ScGe2BiSe5 (R3m)

ScGe2BiSe5 was modelled from ScGe2BiTe5 (R3m; itself made from Ge2Bi2Te5 by substitution) by replacing Te by Se.

Method
The geometry is from r2SCAN+rVV10 (VASP, 500 eV cutoff) under symmetry constraints. Single-point runs followed with the hybrid HSE06 (VASP) and the hybrid HSE03 (VASP). Values from rev-vdW-DF2 (VASP) follow a separate relaxation.

Computing times, on virtual CPUs of a shared AMD EPYC server
Method | k-points | One run
r2SCAN+rVV10 (VASP) | 9×9×9 | 3.1 min on 16 CPUs
rev-vdW-DF2 (VASP) | 9×9×9 | 3.1 min on 8 CPUs
HSE06 (VASP) | 5×5×5 | 78 min on 16 CPUs
HSE03 (VASP) | 5×5×5 | 84 min on 16 CPUs
One run is the wall time to compute the 9-atom cell from scratch, at fixed geometry with those k-points, plus any analysis of its bands, orbitals and charges, which differs between methods.

Spin-orbit coupling is left out of the properties listed below, though the crystal holds Bi. HSE03 is the screened hybrid HSE with about the range that was first printed for it, which is shorter than HSE06's.

Structure
The crystal is trigonal (R3m). Its primitive cell in fractional coordinates:
a, b, c = 3.912, 3.912, 17.407 Å; α, β, γ = 96.45°, 96.45°, 60°
Sc 0.099 0.099 0.297
Ge 0.9113 0.9113 0.7338
Ge 0.508 0.508 0.5239
Se 0.4004 0.4004 0.2013
Se 0.2004 0.2004 0.6013
Se 0.7925 0.7925 0.3774
Se 0.9935 0.9935 0.9804
Se 0.6031 0.6031 0.8093
Bi 0.6918 0.6918 0.0755

Properties
Method | Band gap (eV) | Formation energy (eV/atom) | Volume per atom (Å³)
r2SCAN+rVV10 | 0.14 | −0.710 | 25.42
HSE06 | 0.36 | n/a | n/a
rev-vdW-DF2 | 0.02 | −0.661 | 25.36
HSE03 | 0.25 | n/a | n/a